Relaxed structures: MgCd2Sn2Se5

In MgCd2Sn2Se5, every Cd atom was replaced by Zn, Hg or Pb. Each began in the structure of MgCd2Sn2Se5, and the atoms and the lattice relaxed within its symmetry.

MgCd2Sn2Se5 (R3m), relaxed in r2SCAN (our DFT code):
{"group": "R3m", "cell": {"a": 4.087, "c": 50.285}, "sites": [["Cd", "3a", 0, 0, 0.4036], ["Cd", "3a", 0, 0, 0.8009], ["Mg", "3a", 0, 0, 0.1969], ["Se", "3a", 0, 0, 0.1019], ["Se", "3a", 0, 0, 0.2994], ["Se", "3a", 0, 0, 0.5002], ["Se", "3a", 0, 0, 0.7048], ["Se", "3a", 0, 0, 0.8931], ["Sn", "3a", 0, 0, 0.0024], ["Sn", "3a", 0, 0, 0.5969]]}

MgCd2Sn2Se5 (R3m), relaxed in rMS-RPBEl (VASP):
{"group": "R3m", "cell": {"a": 4.111, "c": 50.455}, "sites": [["Cd", "3a", 0, 0, 0.4033], ["Cd", "3a", 0, 0, 0.8009], ["Mg", "3a", 0, 0, 0.1971], ["Se", "3a", 0, 0, 0.1019], ["Se", "3a", 0, 0, 0.2994], ["Se", "3a", 0, 0, 0.5005], ["Se", "3a", 0, 0, 0.7045], ["Se", "3a", 0, 0, 0.8934], ["Sn", "3a", 0, 0, 0.0021], ["Sn", "3a", 0, 0, 0.5969]]}

MgCd2Sn2Se5 (R3m), relaxed in r2SCAN+rVV10+SOC (our DFT code):
{"group": "R3m", "cell": {"a": 4.066, "c": 50.03}, "sites": [["Cd", "3a", 0, 0, 0.1991], ["Cd", "3a", 0, 0, 0.5964], ["Mg", "3a", 0, 0, 0.8032], ["Se", "3a", 0, 0, 0.1069], ["Se", "3a", 0, 0, 0.2952], ["Se", "3a", 0, 0, 0.4999], ["Se", "3a", 0, 0, 0.7005], ["Se", "3a", 0, 0, 0.8981], ["Sn", "3a", 0, 0, 0.4031], ["Sn", "3a", 0, 0, 0.9976]]}

MgCd2Sn2Se5 (R3m), relaxed in HISS (our DFT code):
{"group": "R3m", "cell": {"a": 4.078, "c": 50.108}, "sites": [["Cd", "3a", 0, 0, 0.199], ["Cd", "3a", 0, 0, 0.5965], ["Mg", "3a", 0, 0, 0.8031], ["Se", "3a", 0, 0, 0.1068], ["Se", "3a", 0, 0, 0.2951], ["Se", "3a", 0, 0, 0.5], ["Se", "3a", 0, 0, 0.7006], ["Se", "3a", 0, 0, 0.8981], ["Sn", "3a", 0, 0, 0.4031], ["Sn", "3a", 0, 0, 0.9977]]}

MgCd2Sn2Se5 (R3m), relaxed in HSE06 (our DFT code):
{"group": "R3m", "cell": {"a": 4.087, "c": 50.213}, "sites": [["Cd", "3a", 0, 0, 0.4035], ["Cd", "3a", 0, 0, 0.8011], ["Mg", "3a", 0, 0, 0.197], ["Se", "3a", 0, 0, 0.102], ["Se", "3a", 0, 0, 0.2994], ["Se", "3a", 0, 0, 0.5002], ["Se", "3a", 0, 0, 0.7048], ["Se", "3a", 0, 0, 0.8931], ["Sn", "3a", 0, 0, 0.0023], ["Sn", "3a", 0, 0, 0.5968]]}

MgCd2Sn2Se5 (R3m), relaxed in vdW-DF (SIESTA):
{"group": "R3m", "cell": {"a": 4.216, "c": 51.619}, "sites": [["Cd", "3a", 0, 0, 0.4037], ["Cd", "3a", 0, 0, 0.801], ["Mg", "3a", 0, 0, 0.1966], ["Se", "3a", 0, 0, 0.102], ["Se", "3a", 0, 0, 0.2994], ["Se", "3a", 0, 0, 0.5004], ["Se", "3a", 0, 0, 0.7053], ["Se", "3a", 0, 0, 0.8923], ["Sn", "3a", 0, 0, 0.0026], ["Sn", "3a", 0, 0, 0.5965]]}

MgZn2Sn2Se5 (R3m), unstable to distortion according to a learned potential, relaxed in PBEsol (our DFT code):
{"group": "R3m", "cell": {"a": 3.927, "c": 48.954}, "sites": [["Mg", "3a", 0, 0, 0.8064], ["Se", "3a", 0, 0, 0.1087], ["Se", "3a", 0, 0, 0.2904], ["Se", "3a", 0, 0, 0.5051], ["Se", "3a", 0, 0, 0.699], ["Se", "3a", 0, 0, 0.8986], ["Sn", "3a", 0, 0, 0.4032], ["Sn", "3a", 0, 0, 0.994], ["Zn", "3a", 0, 0, 0.201], ["Zn", "3a", 0, 0, 0.5935]]}

MgZn2Sn2Se5 (R3m), unstable to distortion according to a learned potential, relaxed in HSE06 (our DFT code):
{"group": "R3m", "cell": {"a": 3.971, "c": 49.398}, "sites": [["Mg", "3a", 0, 0, 0.1943], ["Se", "3a", 0, 0, 0.1015], ["Se", "3a", 0, 0, 0.3006], ["Se", "3a", 0, 0, 0.4953], ["Se", "3a", 0, 0, 0.7092], ["Se", "3a", 0, 0, 0.8911], ["Sn", "3a", 0, 0, 0.0055], ["Sn", "3a", 0, 0, 0.5968], ["Zn", "3a", 0, 0, 0.406], ["Zn", "3a", 0, 0, 0.7996]]}

MgHg2Sn2Se5 (R3m), unstable to distortion according to a learned potential, relaxed in PBEsol (our DFT code) (doubtful: two programs disagree under PBEsol):
{"group": "R3m", "cell": {"a": 4.066, "c": 49.727}, "sites": [["Hg", "3a", 0, 0, 0.404], ["Hg", "3a", 0, 0, 0.8006], ["Mg", "3a", 0, 0, 0.1964], ["Se", "3a", 0, 0, 0.1013], ["Se", "3a", 0, 0, 0.2995], ["Se", "3a", 0, 0, 0.5017], ["Se", "3a", 0, 0, 0.7028], ["Se", "3a", 0, 0, 0.8942], ["Sn", "3a", 0, 0, 0.0025], ["Sn", "3a", 0, 0, 0.597]]}

MgHg2Sn2Se5 (R3m), unstable to distortion according to a learned potential, relaxed in HSE06 (our DFT code):
{"group": "R3m", "cell": {"a": 4.1, "c": 50.195}, "sites": [["Hg", "3a", 0, 0, 0.1991], ["Hg", "3a", 0, 0, 0.5963], ["Mg", "3a", 0, 0, 0.8032], ["Se", "3a", 0, 0, 0.1061], ["Se", "3a", 0, 0, 0.2972], ["Se", "3a", 0, 0, 0.4984], ["Se", "3a", 0, 0, 0.7006], ["Se", "3a", 0, 0, 0.8985], ["Sn", "3a", 0, 0, 0.4031], ["Sn", "3a", 0, 0, 0.9976]]}

MgPb2Sn2Se5 (R3m), relaxed in PBEsol (our DFT code):
{"group": "R3m", "cell": {"a": 4.184, "c": 51.524}, "sites": [["Mg", "3a", 0, 0, 0.7989], ["Pb", "3a", 0, 0, 0.1963], ["Pb", "3a", 0, 0, 0.6002], ["Se", "3a", 0, 0, 0.1038], ["Se", "3a", 0, 0, 0.3023], ["Se", "3a", 0, 0, 0.4927], ["Se", "3a", 0, 0, 0.7025], ["Se", "3a", 0, 0, 0.8979], ["Sn", "3a", 0, 0, 0.0025], ["Sn", "3a", 0, 0, 0.4028]]}

MgPb2Sn2Se5 (R3m), relaxed in rMS-RPBEl (VASP):
{"group": "R3m", "cell": {"a": 4.242, "c": 52.355}, "sites": [["Mg", "3a", 0, 0, 0.2009], ["Pb", "3a", 0, 0, 0.3996], ["Pb", "3a", 0, 0, 0.8035], ["Se", "3a", 0, 0, 0.1021], ["Se", "3a", 0, 0, 0.2977], ["Se", "3a", 0, 0, 0.5073], ["Se", "3a", 0, 0, 0.6979], ["Se", "3a", 0, 0, 0.8964], ["Sn", "3a", 0, 0, 0.5973], ["Sn", "3a", 0, 0, 0.9975]]}

MgPb2Sn2Se5 (R3m), relaxed in r2SCAN+rVV10+SOC (our DFT code):
{"group": "R3m", "cell": {"a": 4.193, "c": 51.975}, "sites": [["Mg", "3a", 0, 0, 0.2007], ["Pb", "3a", 0, 0, 0.3996], ["Pb", "3a", 0, 0, 0.8035], ["Se", "3a", 0, 0, 0.1022], ["Se", "3a", 0, 0, 0.2977], ["Se", "3a", 0, 0, 0.5076], ["Se", "3a", 0, 0, 0.6977], ["Se", "3a", 0, 0, 0.8963], ["Sn", "3a", 0, 0, 0.5971], ["Sn", "3a", 0, 0, 0.9975]]}

MgPb2Sn2Se5 (R3m), relaxed in HISS (our DFT code):
{"group": "R3m", "cell": {"a": 4.214, "c": 51.966}, "sites": [["Mg", "3a", 0, 0, 0.2006], ["Pb", "3a", 0, 0, 0.3997], ["Pb", "3a", 0, 0, 0.8035], ["Se", "3a", 0, 0, 0.1023], ["Se", "3a", 0, 0, 0.2977], ["Se", "3a", 0, 0, 0.5072], ["Se", "3a", 0, 0, 0.6981], ["Se", "3a", 0, 0, 0.8964], ["Sn", "3a", 0, 0, 0.5969], ["Sn", "3a", 0, 0, 0.9975]]}

MgPb2Sn2Se5 (R3m), relaxed in HSE06 (our DFT code):
{"group": "R3m", "cell": {"a": 4.222, "c": 52.077}, "sites": [["Mg", "3a", 0, 0, 0.7991], ["Pb", "3a", 0, 0, 0.1963], ["Pb", "3a", 0, 0, 0.6003], ["Se", "3a", 0, 0, 0.1038], ["Se", "3a", 0, 0, 0.302], ["Se", "3a", 0, 0, 0.4926], ["Se", "3a", 0, 0, 0.7024], ["Se", "3a", 0, 0, 0.8977], ["Sn", "3a", 0, 0, 0.0026], ["Sn", "3a", 0, 0, 0.4031]]}

MgPb2Sn2Se5 (R3m), relaxed in vdW-DF (SIESTA):
{"group": "R3m", "cell": {"a": 4.356, "c": 53.749}, "sites": [["Mg", "3a", 0, 0, 0.2009], ["Pb", "3a", 0, 0, 0.4003], ["Pb", "3a", 0, 0, 0.804], ["Se", "3a", 0, 0, 0.1023], ["Se", "3a", 0, 0, 0.2973], ["Se", "3a", 0, 0, 0.5073], ["Se", "3a", 0, 0, 0.6983], ["Se", "3a", 0, 0, 0.8951], ["Sn", "3a", 0, 0, 0.5968], ["Sn", "3a", 0, 0, 0.9978]]}

MgPb2Sn2Se5 (R3m), held on the lattice of MgCd2Sn2Se5, relaxed in r2SCAN (our DFT code):
{"group": "R3m", "cell": {"a": 4.087, "c": 50.283}, "sites": [["Mg", "3a", 0, 0, 0.2013], ["Pb", "3a", 0, 0, 0.3998], ["Pb", "3a", 0, 0, 0.8042], ["Se", "3a", 0, 0, 0.1022], ["Se", "3a", 0, 0, 0.2972], ["Se", "3a", 0, 0, 0.5078], ["Se", "3a", 0, 0, 0.6974], ["Se", "3a", 0, 0, 0.8959], ["Sn", "3a", 0, 0, 0.597], ["Sn", "3a", 0, 0, 0.9973]]}

MgPb2Sn2Se5 (R3m), held on the lattice of MgCd2Sn2Se5, relaxed in PBEsol (our DFT code):
{"group": "R3m", "cell": {"a": 4.052, "c": 49.674}, "sites": [["Mg", "3a", 0, 0, 0.7987], ["Pb", "3a", 0, 0, 0.1958], ["Pb", "3a", 0, 0, 0.6002], ["Se", "3a", 0, 0, 0.1041], ["Se", "3a", 0, 0, 0.3027], ["Se", "3a", 0, 0, 0.4922], ["Se", "3a", 0, 0, 0.7029], ["Se", "3a", 0, 0, 0.8978], ["Sn", "3a", 0, 0, 0.0027], ["Sn", "3a", 0, 0, 0.403]]}

MgPb2Sn2Se5 (R3m), held on the lattice of MgCd2Sn2Se5, relaxed in HSE06 (our DFT code):
{"group": "R3m", "cell": {"a": 4.087, "c": 50.213}, "sites": [["Mg", "3a", 0, 0, 0.7987], ["Pb", "3a", 0, 0, 0.1958], ["Pb", "3a", 0, 0, 0.6002], ["Se", "3a", 0, 0, 0.1042], ["Se", "3a", 0, 0, 0.3025], ["Se", "3a", 0, 0, 0.4923], ["Se", "3a", 0, 0, 0.7028], ["Se", "3a", 0, 0, 0.8977], ["Sn", "3a", 0, 0, 0.0027], ["Sn", "3a", 0, 0, 0.4031]]}
